Relaxed structures: SrAuAs

Films of SrAuAs with (11-20) faces were cut to different thicknesses. Each has the bulk's composition, and bare surfaces. Indices refer to the conventional cell of the ordered crystal (P-6m2). The in-plane lattice was held at the bulk's, and all atoms relaxed.

The (11-20) surface of SrAuAs (P-6m2), 4.4 Å film, relaxed in r2SCAN (VASP):
6
Lattice="4.3765 0 0 0 7.7095 0 0 0 15.2061" pbc="T T F"
As 2.188 6.432 6.436
Au 2.188 1.208 6.693
Sr 0 3.924 6.666
Sr 0 0.07 8.54
Au 2.188 5.063 8.513
As 2.188 2.577 8.77

The (11-20) surface of SrAuAs (P-6m2), 4.4 Å film, relaxed in PBEsol (VASP):
6
Lattice="4.3458 0 0 0 7.6357 0 0 0 15.2061" pbc="T T F"
As 2.173 6.378 6.422
Au 2.173 1.211 6.704
Sr 0 3.865 6.68
Sr 0 0.047 8.526
Au 2.173 5.028 8.502
As 2.173 2.56 8.784

The (11-20) surface of SrAuAs (P-6m2), 6.6 Å film, relaxed in r2SCAN (VASP):
9
Lattice="4.3765 0 0 0 7.7095 0 0 0 17.4123" pbc="T T F"
As 2.188 6.287 6.311
Sr 0 4.031 6.595
Au 2.188 1.032 6.817
As 2.188 2.777 8.706
Au 2.188 5.406 8.706
Sr 0 7.662 8.706
Au 2.188 1.032 10.596
Sr 0 4.031 10.818
As 2.188 6.287 11.101

The (11-20) surface of SrAuAs (P-6m2), 6.6 Å film, relaxed in PBEsol (VASP):
9
Lattice="4.3458 0 0 0 7.6357 0 0 0 17.4123" pbc="T T F"
As 2.173 6.225 6.321
Sr 0 3.97 6.617
Au 2.173 1.036 6.816
As 2.173 2.756 8.706
Au 2.173 5.36 8.706
Sr 0 7.602 8.706
Au 2.173 1.036 10.596
Sr 0 3.97 10.795
As 2.173 6.225 11.091

The (11-20) surface of SrAuAs (P-6m2), 8.8 Å film, relaxed in r2SCAN (VASP):
12
Lattice="4.3765 0 0 0 7.7095 0 0 0 19.6184" pbc="T T F"
As 2.188 6.241 6.382
Sr 0 4.019 6.592
Au 2.188 0.965 6.778
As 2.188 2.705 8.598
Sr 0 0.01 8.76
Au 2.188 5.335 8.769
Au 2.188 1.48 10.849
Sr 0 3.865 10.858
As 2.188 6.56 11.021
Au 2.188 4.819 12.84
Sr 0 0.164 13.027
As 2.188 2.386 13.237

The (11-20) surface of SrAuAs (P-6m2), 8.8 Å film, relaxed in PBEsol (VASP):
12
Lattice="4.3458 0 0 0 7.6357 0 0 0 19.6184" pbc="T T F"
As 2.173 6.189 6.398
Sr 0 3.957 6.616
Au 2.173 0.979 6.786
As 2.173 2.682 8.623
Sr 0 0.013 8.762
Au 2.173 5.269 8.766
Au 2.173 1.452 10.853
Sr 0 3.831 10.856
As 2.173 6.5 10.995
Au 2.173 4.796 12.833
Sr 0 0.139 13.002
As 2.173 2.371 13.22

The (11-20) surface of SrAuAs (P-6m2), 11.0 Å film, relaxed in r2SCAN (VASP):
15
Lattice="4.3765 0 0 0 7.7095 0 0 0 21.8245" pbc="T T F"
As 2.188 6.255 6.304
Sr 0 3.981 6.557
Au 2.188 0.987 6.763
As 2.188 2.68 8.665
Au 2.188 5.291 8.653
Sr 0 7.702 8.719
Au 2.188 1.345 10.912
Sr 0 3.933 10.912
As 2.188 6.46 10.912
Sr 0 7.702 13.106
As 2.188 2.68 13.159
Au 2.188 5.291 13.171
Au 2.188 0.987 15.061
Sr 0 3.981 15.267
As 2.188 6.255 15.521

The (11-20) surface of SrAuAs (P-6m2), 11.0 Å film, relaxed in PBEsol (VASP):
15
Lattice="4.3458 0 0 0 7.6357 0 0 0 21.8245" pbc="T T F"
As 2.173 6.191 6.328
Sr 0 3.913 6.6
Au 2.173 0.987 6.784
Sr 0 0 8.737
As 2.173 2.657 8.689
Au 2.173 5.245 8.669
Au 2.173 1.338 10.912
Sr 0 3.905 10.912
As 2.173 6.404 10.912
Sr 0 0 13.088
As 2.173 2.657 13.136
Au 2.173 5.245 13.156
Au 2.173 0.987 15.041
Sr 0 3.913 15.224
As 2.173 6.191 15.496
